Computed properties of LiMgLaPd2 (I-4m2)

LiMgLaPd2 was derived from Mg2LaPd2 (I4/mmm) by replacing 50% of the Mg by Li in an ordered pattern.

How was it computed?
Structure relaxed by r2SCAN in our DFT code. Relaxed separately: the hybrid HSE06 (our DFT code), PBEsol (our DFT code) and the machine-learned potential PET-OMAD-S.

Computing times, on virtual CPUs of a shared AMD EPYC server
Method | k-points | One run
r2SCAN (our DFT code) | 9×9×9 | 39 s on 1 CPU
PBEsol (our DFT code) | 9×9×9 | 25 s on 1 CPU
r2SCAN+SOC (our DFT code) | 9×9×9 | 90 s on 1 CPU
OFR2 (VASP) | 9×9×9 | not given
HSE06 (our DFT code) | 7×7×7 | 36 s on 4 CPUs
PET-OMAD-S | n/a | under 1 s on 1 CPU
One run is the wall time to compute the 5-atom cell from scratch, at fixed geometry with those k-points, plus any analysis of its bands, orbitals and charges, which differs between methods.

HSE06 tends to make a metal's bands too wide and its moments too large, so a GGA is often nearer to measurement. The density of states is a broadened average over interpolated bands, and can be 20% or more from the value at the Fermi level itself. The k-mesh alone can make changes of about 3% in the density of states, so its trend here is hardly resolved.

What does the calculation predict?
Property | Method and value
Formation energy (eV/atom) | r2SCAN gives −0.632, HSE06 gives −0.726, PBEsol gives −0.579, PET-OMAD-S gives −0.591
Volume per atom (Å³) | r2SCAN gives 20.44, HSE06 gives 20.62, PBEsol gives 19.85, PET-OMAD-S gives 19.92
Bulk modulus (GPa) | HSE06 gives 62, PBEsol gives 68
Density of states at E_F (states/eV per atom) | r2SCAN gives 0.46, HSE06 gives 0.45, PBEsol gives 0.48
Shear modulus (GPa) | PBEsol gives 20
Debye temperature from elasticity (K) | PBEsol gives 219
Highest phonon at Γ (cm⁻¹) | r2SCAN gives 380, HSE06 gives 370, PBEsol gives 389, PET-OMAD-S gives 393

It has no band gap in r2SCAN. It has none in HSE06 either.

What is known of its stability?
At 0 K, r2SCAN finds no imaginary vibration at the zone centre, though PET-OMAD-S finds it unstable against strain.

Where are the atoms?
The crystal is tetragonal (I-4m2). Its primitive cell in extended XYZ format, in Å:
5
Lattice="4.0164 0 -0.0009 0.0009 0 4.0164 2.0077 -6.3343 -2.0086" pbc="T T T"
Li 2.008 -3.167 0
Mg 4.017 -3.167 2.007
Pd 2.009 -1.362 2.008
Pd 4.016 -4.972 -0.001
La 0 0 0